Relaxed structures: ZrTiZn4

In ZrTiZn4, every Ti atom was replaced by Mn, Hf or Ta. Each began in the structure of ZrTiZn4, and the atoms and the lattice relaxed within its symmetry.

ZrTiZn4 (F-43m), spin-polarized, relaxed in LDA (VASP):
{"group": "F-43m", "cell": {"a": 7.081}, "sites": [["Ti", "4c", 0.25, 0.25, 0.25], ["Zn", "16e", 0.1247, 0.1247, 0.6247], ["Zr", "4a", 0, 0, 0]]}

ZrTiZn4 (F-43m), spin-polarized, relaxed in r2SCAN+rVV10 (our DFT code):
{"group": "F-43m", "cell": {"a": 7.195}, "sites": [["Ti", "4d", 0.25, 0.25, 0.75], ["Zn", "16e", 0.1248, 0.1248, 0.3752], ["Zr", "4a", 0, 0, 0]]}

ZrTiZn4 (F-43m), spin-polarized, relaxed in HSE12s (our DFT code):
{"group": "F-43m", "cell": {"a": 7.304}, "sites": [["Ti", "4c", 0.25, 0.25, 0.25], ["Zn", "16e", 0.1251, 0.1251, 0.6251], ["Zr", "4a", 0, 0, 0]]}

ZrMnZn4 (F-43m), spin-polarized, relaxed in r2SCAN+rVV10 (our DFT code):
{"group": "F-43m", "cell": {"a": 7.096}, "sites": [["Mn", "4d", 0.25, 0.25, 0.75], ["Zn", "16e", 0.1243, 0.1243, 0.3757], ["Zr", "4a", 0, 0, 0]]}

ZrMnZn4 (F-43m), spin-polarized, relaxed in HSE12s (our DFT code) (doubtful):
{"group": "F-43m", "cell": {"a": 7.364}, "sites": [["Mn", "4c", 0.25, 0.25, 0.25], ["Zn", "16e", 0.1254, 0.1254, 0.6254], ["Zr", "4a", 0, 0, 0]]}

ZrMnZn4 (F-43m), spin-polarized, relaxed in HSE06 (our DFT code):
{"group": "F-43m", "cell": {"a": 7.273}, "sites": [["Mn", "4c", 0.25, 0.25, 0.25], ["Zn", "16e", 0.1245, 0.1245, 0.6245], ["Zr", "4a", 0, 0, 0]]}

ZrHfZn4 (F-43m), relaxed in HSE12s (our DFT code):
{"group": "F-43m", "cell": {"a": 7.409}, "sites": [["Hf", "4c", 0.25, 0.25, 0.25], ["Zn", "16e", 0.125, 0.125, 0.625], ["Zr", "4a", 0, 0, 0]]}

ZrTaZn4 (F-43m), relaxed in r2SCAN (our DFT code):
{"group": "F-43m", "cell": {"a": 7.192}, "sites": [["Ta", "4c", 0.25, 0.25, 0.25], ["Zn", "16e", 0.1245, 0.1245, 0.6245], ["Zr", "4a", 0, 0, 0]]}

ZrTaZn4 (F-43m), relaxed in PBEsol (our DFT code):
{"group": "F-43m", "cell": {"a": 7.144}, "sites": [["Ta", "4d", 0.25, 0.25, 0.75], ["Zn", "16e", 0.1246, 0.1246, 0.3754], ["Zr", "4a", 0, 0, 0]]}

ZrTaZn4 (F-43m), relaxed in r2SCAN+rVV10 (our DFT code):
{"group": "F-43m", "cell": {"a": 7.166}, "sites": [["Ta", "4c", 0.25, 0.25, 0.25], ["Zn", "16e", 0.1245, 0.1245, 0.6245], ["Zr", "4a", 0, 0, 0]]}

ZrTaZn4 (F-43m), relaxed in HSE12s (our DFT code):
{"group": "F-43m", "cell": {"a": 7.264}, "sites": [["Ta", "4c", 0.25, 0.25, 0.25], ["Zn", "16e", 0.1245, 0.1245, 0.6245], ["Zr", "4a", 0, 0, 0]]}

ZrTaZn4 (F-43m), relaxed in HSE06 (our DFT code):
{"group": "F-43m", "cell": {"a": 7.245}, "sites": [["Ta", "4c", 0.25, 0.25, 0.25], ["Zn", "16e", 0.1245, 0.1245, 0.6245], ["Zr", "4a", 0, 0, 0]]}

ZrHfZn4 (F-43m), held on the lattice of ZrTiZn4, relaxed in r2SCAN (our DFT code):
{"group": "F-43m", "cell": {"a": 7.222}, "sites": [["Hf", "4c", 0.25, 0.25, 0.25], ["Zn", "16e", 0.1249, 0.1249, 0.6249], ["Zr", "4a", 0, 0, 0]]}

ZrHfZn4 (F-43m), held on the lattice of ZrTiZn4, relaxed in PBEsol (our DFT code):
{"group": "F-43m", "cell": {"a": 7.16}, "sites": [["Hf", "4c", 0.25, 0.25, 0.25], ["Zn", "16e", 0.125, 0.125, 0.625], ["Zr", "4a", 0, 0, 0]]}

ZrHfZn4 (F-43m), held on the lattice of ZrTiZn4, relaxed in r2SCAN+rVV10 (our DFT code):
{"group": "F-43m", "cell": {"a": 7.195}, "sites": [["Hf", "4c", 0.25, 0.25, 0.25], ["Zn", "16e", 0.1249, 0.1249, 0.6249], ["Zr", "4a", 0, 0, 0]]}

ZrHfZn4 (F-43m), held on the lattice of ZrTiZn4, relaxed in HSE12s (our DFT code):
{"group": "F-43m", "cell": {"a": 7.303}, "sites": [["Hf", "4d", 0.25, 0.25, 0.75], ["Zn", "16e", 0.125, 0.125, 0.375], ["Zr", "4a", 0, 0, 0]]}

ZrHfZn4 (F-43m), held on the lattice of ZrTiZn4, relaxed in HSE06 (our DFT code):
{"group": "F-43m", "cell": {"a": 7.278}, "sites": [["Hf", "4c", 0.25, 0.25, 0.25], ["Zn", "16e", 0.125, 0.125, 0.625], ["Zr", "4a", 0, 0, 0]]}
